Relaxed structures: MgScS2

One point defect at a time was put into MgScS2: Mg vacancy; S interstitial. The perfect cell has 28 atoms. Its lattice was held, and the atoms relaxed.

MgScS2 (R-3m), relaxed in GAM (VASP):
{"group": "R-3m", "cell": {"a": 3.657, "c": 18.683}, "sites": [["Mg", "3a", 0, 0, 0], ["S", "6c", 0, 0, 0.2529], ["Sc", "3b", 0, 0, 0.5]]}

MgScS2 (R-3m), relaxed in r2SCAN+rVV10 (our DFT code):
{"group": "R-3m", "cell": {"a": 3.627, "c": 18.458}, "sites": [["Mg", "3a", 0, 0, 0], ["S", "6c", 0, 0, 0.2523], ["Sc", "3b", 0, 0, 0.5]]}

A neutral Mg vacancy in MgScS2 (R-3m), 28-atom cell, relaxed in r2SCAN (our DFT code):
{"group": "R-3", "cell": {"a": 9.628, "c": 18.507}, "sites": [["Mg", "18f", 0.0537, 0.247, 0.6669], ["S", "6c", 0, 0, 0.2525], ["S", "18f", 0.0485, 0.2377, 0.4148], ["S", "18f", 0.0493, 0.2446, 0.9158], ["Sc", "3b", 0, 0, 0.5], ["Sc", "18f", 0.0479, 0.2348, 0.1648]]}

A neutral Mg vacancy in MgScS2 (R-3m), 28-atom cell, relaxed in PBEsol (our DFT code):
{"group": "R-3", "cell": {"a": 9.525, "c": 18.428}, "sites": [["Mg", "18f", 0.0538, 0.247, 0.6669], ["S", "6c", 0, 0, 0.2522], ["S", "18f", 0.0487, 0.2424, 0.9157], ["S", "18f", 0.0491, 0.2378, 0.4152], ["Sc", "3b", 0, 0, 0.5], ["Sc", "18f", 0.0474, 0.2354, 0.165]]}

A neutral Mg vacancy in MgScS2 (R-3m), 28-atom cell, relaxed in GAM (VASP):
{"group": "R-3", "cell": {"a": 9.675, "c": 18.683}, "sites": [["Mg", "18f", 0.0543, 0.248, 0.667], ["S", "6c", 0, 0, 0.2528], ["S", "18f", 0.0476, 0.2375, 0.4142], ["S", "18f", 0.0495, 0.2456, 0.9155], ["Sc", "3b", 0, 0, 0.5], ["Sc", "18f", 0.048, 0.235, 0.1649]]}

A neutral Mg vacancy in MgScS2 (R-3m), 28-atom cell, relaxed in r2SCAN+rVV10 (our DFT code):
{"group": "R-3", "cell": {"a": 9.597, "c": 18.458}, "sites": [["Mg", "18f", 0.0537, 0.247, 0.6669], ["S", "6c", 0, 0, 0.2526], ["S", "18f", 0.0487, 0.2378, 0.4147], ["S", "18f", 0.0491, 0.2437, 0.916], ["Sc", "3b", 0, 0, 0.5], ["Sc", "18f", 0.0478, 0.235, 0.1649]]}

A neutral S interstitial in MgScS2 (R-3m), 28-atom cell, relaxed in r2SCAN (our DFT code):
{"group": "R3", "cell": {"a": 9.628, "c": 18.507}, "sites": [["Mg", "3a", 0, 0, 0.5387], ["Mg", "9b", 0.0428, 0.2326, 0.24], ["Mg", "9b", 0.1385, 0.7016, 0.5749], ["S", "3a", 0, 0, 0.3194], ["S", "3a", 0, 0, 0.6621], ["S", "3a", 0, 0, 0.8296], ["S", "9b", 0.0375, 0.2351, 0.99], ["S", "9b", 0.062, 0.2619, 0.4945], ["S", "9b", 0.0951, 0.7278, 0.3244], ["S", "9b", 0.1441, 0.7139, 0.8224], ["Sc", "3a", 0, 0, 0.073], ["Sc", "9b", 0.0508, 0.2296, 0.7332], ["Sc", "9b", 0.1692, 0.7286, 0.0781]]}

A neutral S interstitial in MgScS2 (R-3m), 28-atom cell, relaxed in PBEsol (our DFT code):
{"group": "R3", "cell": {"a": 9.525, "c": 18.428}, "sites": [["Mg", "3a", 0, 0, 0.5406], ["Mg", "9b", 0.0417, 0.232, 0.2402], ["Mg", "9b", 0.1397, 0.7023, 0.5742], ["S", "3a", 0, 0, 0.3233], ["S", "3a", 0, 0, 0.664], ["S", "3a", 0, 0, 0.828], ["S", "9b", 0.0383, 0.2347, 0.9899], ["S", "9b", 0.0623, 0.2608, 0.493], ["S", "9b", 0.0971, 0.7274, 0.3237], ["S", "9b", 0.1451, 0.7146, 0.8228], ["Sc", "3a", 0, 0, 0.0727], ["Sc", "9b", 0.052, 0.2326, 0.7339], ["Sc", "9b", 0.1636, 0.7307, 0.0779]]}

A neutral S interstitial in MgScS2 (R-3m), 28-atom cell, relaxed in GAM (VASP):
{"group": "R3", "cell": {"a": 9.675, "c": 18.683}, "sites": [["Mg", "3a", 0, 0, 0.2512], ["Mg", "9b", 0.0425, 0.2326, 0.9545], ["Mg", "9b", 0.1372, 0.6998, 0.2892], ["S", "3a", 0, 0, 0.0308], ["S", "3a", 0, 0, 0.3743], ["S", "3a", 0, 0, 0.5448], ["S", "9b", 0.0355, 0.2342, 0.7049], ["S", "9b", 0.0616, 0.2634, 0.21], ["S", "9b", 0.0927, 0.7282, 0.0391], ["S", "9b", 0.144, 0.7139, 0.5365], ["Sc", "3a", 0, 0, 0.788], ["Sc", "9b", 0.05, 0.2268, 0.4467], ["Sc", "9b", 0.1725, 0.7252, 0.7926]]}

A neutral S interstitial in MgScS2 (R-3m), 28-atom cell, relaxed in r2SCAN+rVV10 (our DFT code):
{"group": "R3", "cell": {"a": 9.597, "c": 18.458}, "sites": [["Mg", "3a", 0, 0, 0.5386], ["Mg", "9b", 0.0426, 0.2325, 0.24], ["Mg", "9b", 0.1386, 0.7015, 0.5749], ["S", "3a", 0, 0, 0.3196], ["S", "3a", 0, 0, 0.6618], ["S", "3a", 0, 0, 0.8294], ["S", "9b", 0.0377, 0.2351, 0.9899], ["S", "9b", 0.0622, 0.2622, 0.4945], ["S", "9b", 0.0954, 0.7278, 0.3244], ["S", "9b", 0.1441, 0.714, 0.8225], ["Sc", "3a", 0, 0, 0.0729], ["Sc", "9b", 0.0508, 0.2298, 0.7333], ["Sc", "9b", 0.1688, 0.7288, 0.0782]]}
